Crystal record: AuPTe2 (Pm)

This crystal was built from AuPS2 (Pm) by replacing S by Te.

Method
r2SCAN+D3(BJ): meta-GGA DFT (VASP), gave the structure
rev-vdW-DF2: plane-wave DFT (VASP), relaxed for itself

Computing times, on virtual CPUs of a shared Intel Xeon server
Method | k-points | One run
r2SCAN+D3(BJ) (VASP) | 7×10×7 | 4.2 min on 1 CPU
rev-vdW-DF2 (VASP) | 7×10×7 | 2.6 min on 1 CPU
r2SCAN+rVV10 (VASP) | 7×10×7 | 6.5 min on 1 CPU
HSE06+D3(BJ) (VASP) | 4×6×4 | 6.7 min on 16 CPUs
One run is the wall time to compute the 4-atom cell from scratch, at fixed geometry with those k-points, plus any analysis of its bands, orbitals and charges, which differs between methods.

A machine-learned potential finds that this structure, once disturbed, distorts and gains at least 18 meV per atom. The formation energy's elemental references include orthorhombic P. The Fermi velocity is from interpolated bands, which at times puts it 10 to 20% too low. The density of states is a broadened average over interpolated bands, and can be 20% or more from the value at the Fermi level itself.

Properties
Property | Method and value
Formation energy (eV/atom) | r2SCAN+D3(BJ) gives 0.149, rev-vdW-DF2 gives 0.169
Volume per atom (Å³) | r2SCAN+D3(BJ) gives 28.49, rev-vdW-DF2 gives 27.84
Bulk modulus (GPa) | r2SCAN+D3(BJ) gives 22, rev-vdW-DF2 gives 23
Density of states at E_F (states/eV per atom) | r2SCAN+D3(BJ) gives 0.35, rev-vdW-DF2 gives 0.36
Shear modulus (GPa) | r2SCAN+D3(BJ) gives 10, rev-vdW-DF2 gives 13
Highest phonon at Γ (cm⁻¹) | rev-vdW-DF2 gives 373
Mean Fermi velocity (10⁵ m/s) | r2SCAN+D3(BJ) gives 5.3, rev-vdW-DF2 gives 5.8

It has no band gap in r2SCAN+D3(BJ), and the states at the Fermi level are mainly Te p.

Stability
At 0 K, rev-vdW-DF2 finds no imaginary vibration at the zone centre. In r2SCAN+D3(BJ) it is unstable against its elements.

Structure
The crystal is monoclinic (Pm). Its primitive cell in fractional coordinates:
a, b, c = 6.058, 3.607, 5.649 Å; α, β, γ = 90°, 112.64°, 90°
P 0.6818 0 0.1347
Te 0.2941 0 0.7666
Te 0.6806 0.5 0.4497
Au 0.9825 0 0.9834